Orthorhombic Mn2Co2Ni2Au2N from first principles

Mn2Co2Ni2Au2N was built from Mn2Ni4Au2N (I4/mmm) by replacing 50% of the Ni by Co in an ordered pattern.

The geometry is from PBEsol (our DFT code, 420 eV cutoff) under symmetry constraints. Single-point runs followed with the hybrid HSE06 (our DFT code). Values from the machine-learned potential SevenNet-l3i5 follow a separate relaxation.

Computing times, on virtual CPUs of a shared AMD EPYC server
Method | k-points | One run
PBEsol (our DFT code) | 8×8×8 | 94 s on 1 CPU
OFR2 (VASP) | 8×8×8 | not given
r2SCAN (GPAW) | 8×8×8 | not given
HSE06 (our DFT code) | 8×8×8 | 77 s on 16 CPUs
SevenNet-l3i5 | n/a | under 1 s on 1 CPU
PBEsol+DMFT (w2dynamics) | 8×8×8 | not given
One run is the wall time to compute the 9-atom cell from scratch, at fixed geometry with those k-points, plus any analysis of its bands, orbitals and charges, which differs between methods. DMFT's k-points and times are for primitive cells, which can have fewer atoms, and one run covers its bands and all the iterations of its loop.

The formation energy's elemental references include antiferromagnetic fcc Mn. HSE06 tends to make a metal's bands too wide and its moments too large, so a GGA is often nearer to measurement. Bulk Mn2Co2Ni2Au2N was computed with parallel spins. At its relaxed geometry under PBEsol, the lower of two antiparallel starts ends within 15 meV per magnetic atom, so the true order is left open.

The crystal is orthorhombic (Fmmm). Its primitive cell in extended XYZ format, in Å:
9
Lattice="-2.6963 2.6963 3.6943 2.6963 -2.6963 3.6943 2.63 2.63 -3.6943" pbc="T T T"
N 0 0 0
Mn 0 0 1.929
Mn 0 0 5.459
Co 1.334 1.334 0
Co 1.296 1.296 3.694
Ni 1.312 -1.312 3.694
Ni -1.312 1.312 3.694
Au -0.033 2.663 1.847
Au 2.663 -0.033 1.847

Method | Formation energy (eV/atom) | Spin moment per atom (μB) | Volume per atom (Å³) | Bulk modulus (GPa)
PBEsol | −0.045 | 1.02 | 11.64 | n/a
HSE06 | n/a | 1.46 | n/a | n/a
SevenNet-l3i5 | 0.006 | n/a | 12.45 | 112

It has no band gap in PBEsol, and the states at the Fermi level are mainly Co d and Ni d. It has none in HSE06 either. Dynamical mean-field theory (PBEsol+DMFT in w2dynamics; U = 8.1 eV and J = 0.88 eV on Co d; U = 6.8 eV and J = 0.76 eV on Mn d; U = 8.9 eV and J = 0.93 eV on Ni d; a static U of 6 eV on N p) describes the paramagnet at 600 K. Such results depend on U and J, and some true Mott insulators stay metals. The paramagnet is a bad metal, in which d electrons of Mn scatter too strongly to form quasiparticles, so it has no mass enhancement. It has unscreened d moments of up to 3.4 μB.

At 0 K, SevenNet-l3i5 finds no imaginary vibration in a supercell of 72 atoms. Its PBEsol energy of mixing from Mn2Ni4Au2N and Mn2Co4Au2N in the I4/mmm structure is +8 meV/atom.